Relaxed structures from a DFT study of Be on Y's site in Y2O3 (Ia-3)

They can include metastable forms and reference structures, such as a clean host or a free molecule. Learned potentials proposed many of the starting structures, and made any amorphous part.

A periodic cell (BeO96Y63, charge -1), relaxed in r2SCAN:
160
Lattice="-10.6087 -10.6087 0 -10.6087 0 -10.6087 0 -10.6087 -10.6087" pbc="T T T"
Y -15.929 -15.925 -21.209
O -12.295 -12.082 -20.01
O -14.895 -14.443 -19.826
O -17.298 -16.981 -19.708
Y -13.597 -15.907 -18.563
Y -12.9 -10.551 -18.609
Y -15.893 -13.244 -18.211
Y -10.643 -7.95 -18.211
O -17.28 -14.858 -17.395
O -14.525 -11.632 -17.388
O -9.228 -9.574 -17.409
O -16.97 -19.731 -17.308
O -14.862 -17.406 -17.281
O -11.592 -12.072 -17.277
O -14.402 -14.526 -16.95
O -19.715 -17.264 -16.919
O -12.079 -9.212 -16.864
Y -13.254 -18.224 -15.884
Y -15.898 -15.908 -15.91
Y -10.617 -15.891 -15.922
Y -18.559 -13.596 -15.898
Y -13.23 -12.889 -15.936
Y -10.603 -10.594 -15.902
Y -5.327 -10.621 -15.921
Y -7.963 -8.3 -15.918
Y -10.604 -5.282 -15.883
O -14.455 -19.845 -14.9
O -17.403 -17.288 -14.878
O -12.1 -14.523 -14.866
O -9.102 -11.988 -14.844
O -14.416 -9.216 -14.848
O -11.627 -17.404 -14.522
O -16.946 -14.42 -14.536
O -14.851 -12.094 -14.537
O -9.556 -9.098 -14.518
O -11.648 -6.772 -14.506
O -14.527 -16.957 -14.406
O -9.238 -14.88 -14.413
O -19.842 -14.826 -14.377
O -11.976 -11.648 -14.405
O -6.697 -9.573 -14.431
Y -15.922 -18.578 -13.609
Y -10.606 -13.258 -13.596
Y -18.218 -15.919 -13.268
Y -12.893 -15.919 -13.251
Y -13.593 -10.604 -13.261
Y -8.303 -10.606 -13.248
Y -3.028 -10.6 -13.249
Y -12.919 -5.284 -13.24
Y -10.655 -18.627 -12.872
Y -15.876 -13.27 -12.934
Y -5.324 -13.274 -12.915
Y -10.606 -7.947 -12.905
O -12.156 -20.007 -12.279
O -9.22 -17.026 -12.064
O -14.516 -14.871 -12.1
O -17.256 -11.666 -12.12
O -6.711 -11.677 -12.099
O -11.984 -9.558 -12.09
O -9.232 -6.336 -12.096
O -11.629 -14.418 -11.974
O -9.578 -12.097 -11.97
O -4.365 -9.151 -11.996
O -14.863 -9.118 -11.974
O -6.359 -6.797 -11.993
O -11.652 -3.787 -11.963
O -20.135 -11.999 -11.923
O -17.382 -14.547 -11.677
O -3.853 -12.007 -11.663
O -12.101 -17.252 -11.624
O -6.823 -14.556 -11.644
O -14.397 -11.991 -11.65
O -9.122 -9.223 -11.638
O -12.101 -6.671 -11.634
Be -20.205 -10.815 -10.824
Y -7.983 -18.265 -10.568
Y -15.898 -15.933 -10.616
Y -10.605 -15.938 -10.589
Y -13.247 -13.616 -10.601
Y -18.5 -12.957 -10.633
Y -7.966 -12.925 -10.596
Y -15.889 -10.618 -10.607
Y -10.607 -10.607 -10.597
Y -5.322 -10.617 -10.604
Y -13.253 -8.298 -10.598
Y -2.635 -8.333 -10.626
Y -7.96 -7.6 -10.601
Y -10.616 -5.286 -10.598
Y -13.286 -2.97 -10.579
O -12.103 -11.988 -9.551
O -17.368 -9.241 -9.567
O -6.837 -9.229 -9.552
O -14.419 -6.687 -9.559
O -3.839 -6.684 -9.573
O -9.114 -3.872 -9.575
O -9.117 -14.535 -9.542
O -9.235 -0.834 -9.399
O -9.544 -17.397 -9.198
O -14.873 -14.421 -9.232
O -16.969 -12.119 -9.235
O -6.371 -12.116 -9.211
O -11.646 -9.112 -9.215
O -9.574 -6.776 -9.222
O -11.986 -14.875 -9.103
O -9.24 -11.651 -9.098
O -14.52 -9.574 -9.11
O -3.996 -9.588 -9.118
O -1.249 -8.895 -9.086
O -6.698 -6.327 -9.12
O -11.969 -4.274 -9.102
Y -10.65 -2.533 -8.4
Y -10.61 -13.267 -8.286
Y -15.9 -7.961 -8.292
Y -5.311 -7.959 -8.312
Y -18.246 -10.585 -7.994
Y -8.322 -5.271 -7.956
Y -2.999 -5.33 -7.96
Y -8.296 -15.913 -7.935
Y -12.909 -10.61 -7.941
Y -7.617 -10.608 -7.942
Y -10.605 -7.948 -7.599
Y -5.308 -2.661 -7.609
O -14.541 -11.657 -6.804
O -9.235 -9.561 -6.773
O -11.989 -6.354 -6.786
O -1.381 -6.305 -6.754
O -6.689 -4.262 -6.793
O -9.557 -14.404 -6.66
O -11.647 -12.096 -6.667
O -6.356 -9.107 -6.674
O -4.267 -6.806 -6.677
O -9.582 -3.771 -6.708
O -6.831 -1.379 -6.382
O -6.792 -11.977 -6.323
O -12.096 -9.228 -6.331
O -9.111 -6.666 -6.344
O -3.813 -3.933 -6.348
Y -13.267 -12.919 -5.294
Y -10.62 -10.6 -5.277
Y -5.28 -10.592 -5.311
Y -7.954 -8.287 -5.297
Y -2.641 -7.596 -5.287
Y -5.31 -5.304 -5.299
Y -7.974 -2.995 -5.307
O -9.115 -11.978 -4.233
O -6.794 -6.684 -4.248
O -1.486 -3.9 -4.226
O -4.297 -1.523 -3.951
O -9.535 -9.117 -3.888
O -6.371 -3.828 -3.923
O -12 -11.655 -3.809
O -6.666 -9.551 -3.806
O -3.926 -6.332 -3.797
Y -5.295 -7.947 -2.983
Y -10.625 -13.21 -2.937
Y -8.27 -10.605 -2.677
Y -7.634 -5.33 -2.638
O -3.954 -4.281 -1.491
O -6.368 -6.83 -1.357
O -9.146 -9.433 -0.885

A periodic cell (BeO96Y63, charge +1), relaxed in r2SCAN:
160
Lattice="-10.6087 -10.6087 0 -10.6087 0 -10.6087 0 -10.6087 -10.6087" pbc="T T T"
O -12.456 -12.232 -19.886
O -14.923 -14.477 -19.831
O -17.308 -16.964 -19.715
Y -13.634 -15.938 -18.558
Y -12.906 -10.637 -18.573
Y -10.581 -7.999 -18.275
Y -15.891 -13.253 -18.21
O -9.203 -9.636 -17.457
O -17.29 -14.856 -17.381
O -14.533 -11.629 -17.362
O -16.923 -19.725 -17.276
O -14.879 -17.418 -17.281
O -11.592 -12.103 -17.256
O -19.72 -17.329 -16.968
O -12.058 -9.211 -16.99
O -14.406 -14.532 -16.949
Y -13.252 -18.224 -15.901
Y -15.905 -15.907 -15.904
Y -10.623 -15.894 -15.921
Y -18.563 -13.592 -15.88
Y -13.251 -12.902 -15.904
Y -15.919 -10.602 -15.892
Y -10.606 -10.609 -15.901
Y -7.943 -8.291 -15.879
Y -10.603 -5.329 -15.925
Y -5.251 -10.617 -15.849
O -17.393 -17.302 -14.864
O -12.104 -14.521 -14.858
O -9.108 -11.974 -14.854
O -14.413 -9.226 -14.862
O -14.368 -19.853 -14.82
O -11.661 -17.39 -14.534
O -16.958 -14.428 -14.519
O -14.868 -12.098 -14.516
O -9.543 -9.102 -14.539
O -11.653 -6.805 -14.542
O -14.531 -16.955 -14.412
O -19.849 -14.877 -14.401
O -9.237 -14.861 -14.43
O -11.984 -11.634 -14.408
O -6.654 -9.558 -14.403
Y -15.871 -18.573 -13.577
Y -10.606 -13.25 -13.597
Y -18.215 -15.936 -13.267
Y -12.918 -15.899 -13.257
Y -13.607 -10.603 -13.253
Y -12.929 -5.322 -13.266
Y -8.284 -10.605 -13.245
Y -2.917 -10.631 -13.195
Y -10.628 -18.53 -12.908
Y -15.903 -13.257 -12.923
Y -5.313 -13.262 -12.922
Y -10.606 -7.963 -12.918
O -9.241 -16.943 -12.1
O -14.537 -14.855 -12.102
O -17.324 -11.652 -12.093
O -6.667 -11.636 -12.083
O -11.987 -9.565 -12.094
O -9.221 -6.355 -12.103
O -11.859 -20.234 -11.987
O -11.658 -14.403 -11.98
O -9.554 -12.096 -11.976
O -14.885 -9.12 -11.973
O -4.181 -9.118 -11.963
O -6.331 -6.804 -11.98
O -11.657 -3.817 -11.981
O -20.218 -12.057 -11.859
O -6.814 -14.533 -11.656
O -3.817 -12.008 -11.661
O -12.101 -6.689 -11.657
O -12.106 -17.289 -11.645
O -17.41 -14.542 -11.647
O -14.445 -11.977 -11.63
O -9.112 -9.224 -11.645
Be -10.664 -20.534 -10.8
Y -18.518 -12.97 -10.658
Y -8.004 -18.22 -10.59
Y -15.88 -15.934 -10.604
Y -10.611 -15.885 -10.603
Y -5.337 -15.93 -10.619
Y -13.26 -13.589 -10.599
Y -7.943 -12.905 -10.594
Y -15.921 -10.594 -10.613
Y -10.599 -10.604 -10.599
Y -5.267 -10.612 -10.589
Y -13.256 -8.307 -10.604
Y -2.58 -8.341 -10.58
Y -7.941 -7.612 -10.598
Y -10.611 -5.326 -10.63
Y -13.324 -3.038 -10.607
O -9.98 -0.937 -10.487
O -12.096 -11.975 -9.555
O -17.407 -9.221 -9.551
O -6.767 -9.223 -9.56
O -14.434 -6.702 -9.574
O -3.775 -6.679 -9.562
O -9.162 -3.819 -9.552
O -9.111 -14.519 -9.549
O -0.797 -9.282 -9.397
O -9.577 -17.367 -9.226
O -14.891 -14.392 -9.231
O -17.13 -12.093 -9.192
O -6.325 -12.087 -9.213
O -11.651 -9.104 -9.218
O -9.55 -6.771 -9.229
O -11.99 -14.845 -9.109
O -9.219 -11.636 -9.103
O -14.545 -9.584 -9.111
O -3.876 -9.53 -9.1
O -6.673 -6.325 -9.111
O -11.996 -4.376 -9.123
Y -10.798 -2.715 -8.368
Y -10.598 -13.249 -8.29
Y -15.895 -7.931 -8.316
Y -5.285 -7.943 -8.295
Y -8.315 -5.27 -7.956
Y -2.985 -5.296 -7.953
Y -8.296 -15.899 -7.944
Y -12.904 -10.601 -7.944
Y -7.597 -10.598 -7.946
Y -18.097 -10.505 -7.858
Y -10.602 -7.944 -7.603
Y -5.313 -2.653 -7.595
O -14.532 -11.647 -6.792
O -9.22 -9.558 -6.777
O -11.997 -6.355 -6.789
O -1.36 -6.364 -6.831
O -6.694 -4.24 -6.796
O -9.561 -14.414 -6.657
O -11.632 -12.089 -6.667
O -6.336 -9.101 -6.667
O -4.252 -6.78 -6.683
O -9.605 -3.789 -6.712
O -6.81 -11.978 -6.324
O -12.079 -9.232 -6.325
O -9.11 -6.659 -6.35
O -3.816 -3.91 -6.348
O -6.775 -1.351 -6.315
Y -13.252 -12.912 -5.306
Y -10.59 -10.601 -5.284
Y -7.95 -8.278 -5.302
Y -2.642 -7.62 -5.325
Y -5.304 -5.296 -5.301
Y -7.98 -2.986 -5.309
O -6.789 -6.67 -4.26
O -1.482 -3.926 -4.257
O -9.1 -11.98 -4.107
O -9.559 -9.087 -3.903
O -6.362 -3.796 -3.935
O -4.223 -1.495 -3.905
O -11.967 -11.664 -3.81
O -6.702 -9.545 -3.769
O -3.92 -6.35 -3.826
Y -10.662 -13.294 -2.996
Y -5.302 -7.942 -2.992
Y -7.624 -5.299 -2.657
Y -8.334 -10.509 -2.588
O -3.966 -4.301 -1.521
O -6.387 -6.824 -1.376
O -9.288 -9.208 -0.93

A periodic cell (BeO96Y63, charge +3), relaxed in r2SCAN:
160
Lattice="-10.6087 -10.6087 0 -10.6087 0 -10.6087 0 -10.6087 -10.6087" pbc="T T T"
Be -10.819 -10.782 -20.333
O -11.997 -11.904 -20.179
O -14.849 -14.384 -19.846
O -17.322 -16.953 -19.741
Y -13.612 -15.894 -18.57
Y -12.936 -10.64 -18.498
Y -15.926 -13.266 -18.216
Y -10.587 -8.011 -18.226
O -17.313 -14.868 -17.397
O -14.556 -11.67 -17.389
O -9.244 -9.601 -17.378
O -16.991 -19.734 -17.322
O -14.887 -17.409 -17.305
O -11.668 -12.126 -17.27
O -19.721 -17.319 -16.97
O -12.113 -9.24 -16.959
O -14.438 -14.543 -16.95
Y -15.937 -21.208 -15.934
Y -13.28 -18.215 -15.943
Y -15.927 -15.925 -15.912
Y -10.626 -15.866 -15.948
Y -18.559 -13.62 -15.902
Y -13.285 -12.934 -15.882
Y -10.625 -10.621 -15.871
Y -7.956 -8.309 -15.888
Y -10.601 -5.361 -15.946
O -14.407 -19.856 -14.881
O -12.117 -14.535 -14.857
O -14.424 -9.225 -14.861
O -17.4 -17.309 -14.849
O -9.124 -11.991 -14.85
O -11.671 -17.372 -14.576
O -16.976 -14.436 -14.52
O -14.91 -12.098 -14.516
O -9.566 -9.117 -14.518
O -11.656 -6.795 -14.533
O -14.537 -16.966 -14.434
O -19.858 -14.897 -14.432
O -9.238 -14.891 -14.41
O -12.008 -11.665 -14.393
O -6.661 -9.567 -14.41
Y -15.877 -18.572 -13.59
Y -10.61 -13.267 -13.586
Y -12.951 -15.899 -13.267
Y -3.014 -10.669 -13.318
Y -13.624 -10.61 -13.25
Y -12.92 -5.321 -13.25
Y -18.223 -15.936 -13.249
Y -8.293 -10.608 -13.245
Y -10.594 -18.401 -13.036
Y -15.955 -13.27 -12.909
Y -5.3 -13.257 -12.904
Y -10.609 -7.958 -12.907
O -11.714 -20.27 -12.095
O -9.202 -17.023 -12.103
O -14.56 -14.857 -12.117
O -17.503 -11.672 -12.065
O -6.654 -11.631 -12.086
O -12.005 -9.552 -12.094
O -9.228 -6.346 -12.086
O -11.675 -14.439 -11.979
O -9.559 -12.103 -11.976
O -14.898 -9.117 -11.976
O -4.048 -9.102 -11.984
O -6.328 -6.82 -11.98
O -11.548 -3.713 -11.983
O -12.083 -17.355 -11.69
O -6.779 -14.527 -11.65
O -3.785 -11.973 -11.663
O -17.423 -14.534 -11.607
O -14.507 -11.984 -11.639
O -9.119 -9.227 -11.639
O -12.105 -6.648 -11.636
Y -10.627 -15.897 -10.598
Y -13.284 -13.594 -10.605
Y -7.946 -12.904 -10.603
Y -15.93 -10.577 -10.606
Y -10.611 -10.603 -10.609
Y -5.27 -10.599 -10.599
Y -13.267 -8.289 -10.606
Y -7.946 -7.618 -10.599
Y -10.591 -5.307 -10.596
Y -5.28 -5.332 -10.607
Y -13.222 -2.939 -10.604
Y -7.942 -18.162 -10.531
Y -18.487 -12.941 -10.481
Y -2.556 -8.342 -10.512
O -9.123 -14.537 -9.575
O -12.116 -11.982 -9.568
O -17.465 -9.226 -9.602
O -6.755 -9.225 -9.575
O -14.436 -6.674 -9.56
O -3.74 -6.712 -9.569
O -9.11 -3.888 -9.537
O -9.4 -0.911 -9.314
O -9.592 -17.404 -9.229
O -14.883 -14.426 -9.228
O -17.003 -12.105 -9.206
O -6.324 -12.078 -9.226
O -0.861 -9.367 -9.226
O -11.67 -9.104 -9.226
O -9.552 -6.776 -9.225
O -11.991 -14.865 -9.125
O -9.226 -11.647 -9.111
O -14.57 -9.568 -9.121
O -3.872 -9.556 -9.095
O -6.657 -6.344 -9.105
O -11.983 -4.222 -9.118
Y -10.608 -13.251 -8.307
Y -5.282 -7.95 -8.297
Y -15.919 -7.947 -8.299
Y -10.62 -2.66 -8.293
Y -18.28 -10.573 -7.96
Y -12.924 -10.599 -7.97
Y -7.604 -10.598 -7.965
Y -2.983 -5.303 -7.951
Y -8.323 -15.898 -7.946
Y -8.279 -5.302 -7.944
Y -10.613 -7.939 -7.623
Y -5.307 -2.661 -7.598
O -14.542 -11.65 -6.805
O -9.225 -9.552 -6.793
O -1.366 -6.385 -6.825
O -11.997 -6.338 -6.819
O -6.675 -4.254 -6.783
O -9.577 -14.417 -6.671
O -11.638 -12.081 -6.679
O -6.334 -9.104 -6.689
O -4.254 -6.784 -6.676
O -9.55 -3.787 -6.686
O -9.121 -6.658 -6.352
O -3.803 -3.914 -6.351
O -6.827 -1.363 -6.373
O -6.832 -11.976 -6.321
O -12.09 -9.229 -6.339
Y -13.281 -12.898 -5.353
Y -7.932 -8.245 -5.36
Y -10.614 -10.58 -5.332
Y -5.289 -10.604 -5.319
Y -2.651 -7.617 -5.307
Y -5.292 -5.29 -5.301
Y -7.956 -2.984 -5.29
O -6.778 -6.671 -4.256
O -1.499 -3.93 -4.287
O -9.121 -12.003 -4.088
O -9.531 -9.071 -3.936
O -6.338 -3.799 -3.915
O -4.252 -1.48 -3.929
O -11.98 -11.652 -3.823
O -6.674 -9.541 -3.819
O -3.911 -6.332 -3.794
Y -10.709 -13.363 -3.134
Y -5.28 -7.924 -2.989
Y -8.23 -10.522 -2.79
Y -7.592 -5.29 -2.657
O -3.876 -4.234 -1.471
O -6.355 -6.802 -1.357
O -10.521 -10.361 -0.979
O -9.385 -9.416 -1.048
Y -5.28 -5.279 -0.002

A periodic cell (BeO96Y63, charge +2, atomic moments summing to 0.9 μB), relaxed in r2SCAN:
160
Lattice="-10.6087 -10.6087 0 -10.6087 0 -10.6087 0 -10.6087 -10.6087" pbc="T T T"
O -12.184 -12.136 -20.058
O -14.89 -14.437 -19.839
O -17.312 -16.955 -19.722
Y -13.643 -15.936 -18.552
Y -12.875 -10.623 -18.608
Y -10.585 -7.982 -18.287
Y -15.913 -13.251 -18.217
O -9.219 -9.641 -17.477
O -17.303 -14.851 -17.386
O -14.522 -11.632 -17.415
O -16.931 -19.72 -17.278
O -14.888 -17.415 -17.288
O -11.629 -12.114 -17.292
O -19.729 -17.328 -16.98
O -14.425 -14.531 -16.954
O -12.079 -9.224 -17.033
Y -13.265 -18.219 -15.906
Y -15.92 -15.908 -15.911
Y -10.619 -15.905 -15.903
Y -18.57 -13.587 -15.885
Y -13.268 -12.905 -15.914
Y -10.615 -10.613 -15.913
Y -7.956 -8.29 -15.886
Y -10.606 -5.331 -15.937
Y -5.26 -10.613 -15.849
O -17.411 -17.302 -14.871
O -12.107 -14.518 -14.873
O -9.121 -11.972 -14.87
O -14.419 -9.225 -14.872
O -14.379 -19.848 -14.825
O -9.564 -9.106 -14.556
O -11.659 -6.806 -14.551
O -11.674 -17.386 -14.538
O -16.973 -14.43 -14.524
O -14.879 -12.096 -14.535
O -14.545 -16.95 -14.419
O -19.858 -14.877 -14.41
O -9.236 -14.859 -14.417
O -11.996 -11.631 -14.429
O -6.669 -9.554 -14.413
Y -15.887 -18.569 -13.587
Y -10.615 -13.245 -13.603
Y -18.226 -15.943 -13.278
Y -12.934 -15.884 -13.266
Y -13.614 -10.601 -13.262
Y -8.294 -10.604 -13.254
Y -12.93 -5.328 -13.275
Y -2.933 -10.619 -13.202
Y -10.638 -18.501 -12.926
Y -15.909 -13.256 -12.942
Y -5.312 -13.255 -12.916
Y -10.614 -7.965 -12.926
O -9.24 -16.949 -12.102
O -14.551 -14.847 -12.111
O -17.374 -11.668 -12.09
O -6.671 -11.633 -12.093
O -11.998 -9.56 -12.101
O -9.232 -6.348 -12.101
O -11.89 -20.185 -12.011
O -11.671 -14.391 -11.987
O -9.562 -12.089 -11.986
O -14.895 -9.121 -11.979
O -4.207 -9.111 -11.971
O -6.342 -6.801 -11.987
O -11.64 -3.809 -11.985
O -20.291 -12.061 -11.775
O -12.118 -17.267 -11.657
O -17.409 -14.552 -11.651
O -6.806 -14.528 -11.651
O -9.118 -9.218 -11.656
O -12.104 -6.682 -11.658
O -14.47 -11.972 -11.645
O -3.805 -11.998 -11.639
Be -10.753 -20.423 -10.83
Y -8.005 -18.211 -10.587
Y -15.879 -15.938 -10.61
Y -10.621 -15.872 -10.612
Y -5.332 -15.918 -10.616
Y -13.272 -13.579 -10.604
Y -18.473 -13.02 -10.648
Y -7.954 -12.899 -10.602
Y -15.931 -10.586 -10.621
Y -10.607 -10.599 -10.605
Y -5.286 -10.605 -10.595
Y -13.264 -8.305 -10.608
Y -2.622 -8.306 -10.6
Y -7.945 -7.611 -10.603
Y -10.615 -5.337 -10.629
Y -13.3 -3.034 -10.632
O -10.116 -0.885 -10.543
O -9.12 -14.511 -9.557
O -12.108 -11.967 -9.56
O -17.423 -9.222 -9.555
O -6.773 -9.218 -9.559
O -14.439 -6.693 -9.573
O -3.786 -6.672 -9.561
O -9.16 -3.807 -9.533
O -0.832 -9.234 -9.424
O -9.582 -17.36 -9.235
O -14.903 -14.388 -9.236
O -17.146 -12.099 -9.193
O -6.341 -12.084 -9.22
O -11.661 -9.096 -9.223
O -9.553 -6.763 -9.228
O -11.999 -14.838 -9.116
O -9.229 -11.63 -9.111
O -14.56 -9.583 -9.122
O -3.871 -9.536 -9.109
O -6.673 -6.327 -9.113
O -12.009 -4.345 -9.115
Y -10.606 -13.241 -8.295
Y -15.904 -7.928 -8.321
Y -5.287 -7.945 -8.294
Y -10.761 -2.791 -8.291
Y -8.306 -15.889 -7.953
Y -7.61 -10.594 -7.952
Y -2.99 -5.288 -7.955
Y -12.914 -10.596 -7.949
Y -8.296 -5.294 -7.941
Y -18.096 -10.503 -7.848
Y -10.61 -7.943 -7.605
Y -5.315 -2.655 -7.591
O -14.54 -11.643 -6.792
O -9.228 -9.558 -6.774
O -1.364 -6.364 -6.837
O -11.998 -6.343 -6.792
O -6.691 -4.242 -6.787
O -9.57 -14.408 -6.661
O -11.638 -12.08 -6.667
O -6.341 -9.098 -6.671
O -4.255 -6.778 -6.684
O -9.585 -3.809 -6.685
O -6.815 -11.972 -6.327
O -12.086 -9.225 -6.327
O -9.11 -6.666 -6.348
O -3.818 -3.906 -6.349
O -6.778 -1.352 -6.313
Y -13.262 -12.902 -5.312
Y -10.604 -10.591 -5.288
Y -5.304 -10.598 -5.308
Y -7.951 -8.278 -5.306
Y -2.649 -7.622 -5.335
Y -5.303 -5.296 -5.298
Y -7.968 -2.986 -5.291
O -6.791 -6.671 -4.259
O -1.488 -3.924 -4.264
O -9.109 -11.977 -4.08
O -9.56 -9.08 -3.899
O -6.354 -3.797 -3.925
O -4.228 -1.485 -3.899
O -11.976 -11.659 -3.807
O -6.707 -9.556 -3.771
O -3.92 -6.352 -3.824
Y -10.683 -13.31 -3.033
Y -5.305 -7.939 -2.994
Y -7.619 -5.296 -2.652
Y -8.333 -10.491 -2.608
O -3.941 -4.283 -1.509
O -6.381 -6.816 -1.372
O -9.322 -9.224 -0.905

A periodic cell (BeO48Y31, charge -1), relaxed in r2SCAN:
80
Lattice="0 0 -10.6087 0 10.6087 0 10.6087 0 0" pbc="T T T"
Y 2.635 2.986 -10.581
Y 5.332 10.595 -10.601
Be 0.512 0.52 -10.097
O 3.851 1.389 -9.56
O 6.817 3.898 -9.59
O 1.483 6.763 -9.553
O 9.879 1.317 -9.353
O 8.877 9.057 -9.379
O 1.253 9.883 -9.297
O 1.051 3.853 -9.223
O 6.317 6.762 -9.245
O 4.228 9.137 -9.213
O 6.761 1.06 -9.126
O 3.921 4.253 -9.117
O 9.247 6.303 -9.127
Y 10.555 8.045 -8.383
Y 5.336 2.65 -8.318
Y 2.983 0.03 -7.975
Y 2.29 5.338 -7.962
Y 7.615 5.29 -7.983
Y 8.335 10.574 -7.984
Y 0.029 2.636 -7.628
Y 5.306 7.96 -7.629
O 1.386 1.052 -6.757
O 9.227 4.233 -6.822
O 3.922 6.352 -6.803
O 6.681 9.572 -6.803
O 4.251 1.494 -6.689
O 6.35 3.809 -6.688
O 1.019 6.817 -6.712
O 9.606 9.128 -6.654
O 9.136 1.398 -6.381
O 1.493 3.922 -6.358
O 6.79 6.676 -6.371
O 3.789 9.228 -6.378
Y 10.594 0.009 -5.278
Y 2.648 2.292 -5.273
Y 7.958 2.982 -5.305
Y 5.301 5.303 -5.309
Y 10.59 5.303 -5.334
Y 2.627 7.616 -5.322
Y 7.952 8.298 -5.322
Y 5.276 10.592 -5.307
O 6.763 1.366 -4.291
O 3.808 3.923 -4.26
O 9.081 6.65 -4.294
O 1.485 9.248 -4.307
O 6.317 9.082 -3.96
O 9.568 3.807 -3.93
O 4.24 6.791 -3.936
O 3.899 1.021 -3.793
O 1.058 1.483 -3.847
O 6.674 4.241 -3.821
O 1.365 6.319 -3.849
O 9.207 9.547 -3.826
Y 5.29 2.628 -2.994
Y 10.602 7.939 -3.018
Y 2.981 5.307 -2.653
Y 8.297 5.287 -2.659
Y 7.594 10.603 -2.67
Y 2.23 10.555 -2.571
Y 10.572 2.623 -2.273
Y 5.289 7.953 -2.314
O 9.064 1.222 -1.72
O 1.229 8.882 -1.554
O 1.397 4.229 -1.476
O 6.65 6.317 -1.53
O 3.956 9.607 -1.484
O 6.305 1.484 -1.363
O 4.232 3.789 -1.383
O 9.547 6.783 -1.404
O 6.784 9.207 -1.063
O 9.127 3.954 -1.005
O 3.807 6.681 -1.041
O 1.312 1.262 -0.73
Y 8.045 2.228 -0.051
Y 0.008 5.332 -0.015
Y 5.304 5.276 -0.02
Y 7.938 7.591 -0.007
Y 2.625 8.336 -0.039

A periodic cell (BeO48Y31, charge +3), relaxed in HSE06:
80
Lattice="0 0 -10.6087 0 10.6087 0 10.6087 0 0" pbc="T T T"
Y 5.343 0.022 -10.606
Y 0.017 5.298 -10.6
Y 8.054 2.252 -10.527
Y 2.704 3.043 -10.526
Y 2.767 8.274 -10.484
Be 10.401 10.414 -9.726
O 3.814 1.37 -9.623
O 6.868 3.879 -9.576
O 1.507 6.705 -9.565
O 9.223 9.293 -9.569
O 1.214 9.678 -9.307
O 9.742 1.22 -9.222
O 1.051 3.819 -9.237
O 9.247 6.366 -9.15
O 6.37 6.799 -9.246
O 4.249 9.117 -9.211
O 6.721 1.031 -9.12
O 3.938 4.245 -9.14
Y 5.338 2.646 -8.311
Y 0.005 7.94 -8.318
Y 2.964 0.026 -7.976
Y 7.632 5.302 -7.97
Y 2.318 5.303 -7.947
Y 8.297 10.564 -7.91
Y 0.038 2.588 -7.635
Y 5.307 7.92 -7.598
O 9.246 4.206 -6.856
O 1.39 1.002 -6.772
O 3.923 6.338 -6.78
O 6.671 9.526 -6.792
O 4.257 1.467 -6.734
O 6.355 3.802 -6.704
O 1.065 6.796 -6.691
O 9.578 9.097 -6.668
O 1.505 3.899 -6.381
O 6.798 6.665 -6.36
O 3.764 9.23 -6.355
O 9.138 1.349 -6.349
Y 2.694 2.331 -5.35
Y 0.008 5.267 -5.388
Y 7.957 2.979 -5.349
Y 5.318 5.284 -5.313
Y 2.673 7.58 -5.289
Y 7.927 8.28 -5.334
Y 5.307 10.597 -5.35
Y 10.598 10.605 -5.301
O 6.815 1.346 -4.273
O 9.112 6.652 -4.29
O 3.857 3.896 -4.245
O 1.489 9.184 -4.068
O 9.558 3.824 -3.975
O 1.105 1.514 -3.938
O 4.264 6.768 -3.907
O 6.334 9.116 -3.916
O 3.968 1.044 -3.821
O 6.712 4.243 -3.823
O 1.367 6.278 -3.83
O 9.223 9.526 -3.818
Y 10.508 7.817 -3.138
Y 5.381 2.656 -2.993
Y 2.4 0.061 -2.794
Y 3.037 5.272 -2.659
Y 8.282 5.275 -2.661
Y 7.584 10.52 -2.714
Y 0.038 2.795 -2.431
Y 5.283 7.93 -2.293
O 9.529 0.943 -1.486
O 1.432 4.169 -1.488
O 6.726 6.365 -1.494
O 6.544 1.474 -1.374
O 4.291 3.769 -1.365
O 9.653 6.844 -1.386
O 3.76 9.54 -1.449
O 1.187 1.144 -1.079
O 9.155 3.872 -1.083
O 6.749 9.224 -1.054
O 0.068 0.258 -0.984
O 3.833 6.674 -1.01
Y 5.37 5.284 -0.015
Y 7.988 7.652 -0.002

A periodic cell (BeO48Y31, charge +2, net moment 1 μB), relaxed in HSE06:
80
Lattice="0 0 -10.6087 0 10.6087 0 10.6087 0 0" pbc="T T T"
Y 5.327 0.014 -10.599
Y 7.998 2.282 -10.593
Y 2.632 2.995 -10.572
Y 7.923 7.592 -10.595
Y 2.818 8.168 -10.604
O 0.554 9.743 -10.583
O 6.815 3.896 -9.562
O 3.836 1.38 -9.536
O 1.449 6.836 -9.51
O 9.79 1.392 -9.432
O 8.967 9.022 -9.353
O 1.065 3.885 -9.226
O 6.3 6.773 -9.221
O 4.116 9.121 -9.163
O 6.732 1.036 -9.117
O 3.932 4.261 -9.107
O 9.206 6.239 -9.123
Y 5.348 2.669 -8.309
Y 10.421 7.799 -8.262
Y 8.357 10.563 -7.992
Y 2.318 5.327 -7.932
Y 7.593 5.27 -7.94
Y 3.167 0.106 -7.82
Y 0.041 2.624 -7.667
Y 5.324 7.944 -7.572
O 1.423 0.96 -6.839
O 9.248 4.226 -6.821
O 3.923 6.37 -6.758
O 6.709 9.575 -6.774
O 6.354 3.803 -6.676
O 1.037 6.78 -6.651
O 4.318 1.495 -6.648
O 9.629 9.106 -6.631
O 9.188 1.372 -6.399
O 1.513 3.885 -6.371
O 6.807 6.686 -6.34
O 3.839 9.249 -6.28
Y 0.016 0.001 -5.283
Y 2.684 2.326 -5.282
Y 7.978 2.967 -5.327
Y 0.013 5.257 -5.318
Y 5.32 5.299 -5.29
Y 2.657 7.615 -5.254
Y 7.965 8.314 -5.303
Y 5.371 10.596 -5.238
O 3.837 3.907 -4.255
O 9.138 6.682 -4.265
O 6.857 1.356 -4.209
O 1.512 9.234 -4.058
O 1.084 1.526 -3.915
O 9.553 3.807 -3.939
O 4.261 6.78 -3.904
O 6.391 9.115 -3.886
O 3.936 1.047 -3.76
O 6.701 4.243 -3.82
O 1.375 6.329 -3.799
O 9.251 9.56 -3.806
Y 10.537 7.888 -3.052
Y 5.351 2.649 -2.975
Y 3.01 5.261 -2.666
Y 8.288 5.296 -2.664
Y 2.317 0.115 -2.619
Y 7.681 10.586 -2.589
Y 10.601 2.703 -2.326
Y 5.329 7.946 -2.322
O 1.391 4.252 -1.486
O 6.673 6.329 -1.513
O 3.854 9.539 -1.455
O 9.337 1.038 -1.402
O 6.394 1.469 -1.352
O 4.252 3.77 -1.37
O 9.586 6.824 -1.374
O 9.119 3.938 -1.054
O 0.962 9.156 -1.09
O 3.833 6.645 -1.034
O 6.762 9.217 -1.02
O 1.292 1.386 -0.907
Be 10.463 0.846 -0.231
Y 5.337 5.249 -0.005
Y 10.607 5.298 -0.021
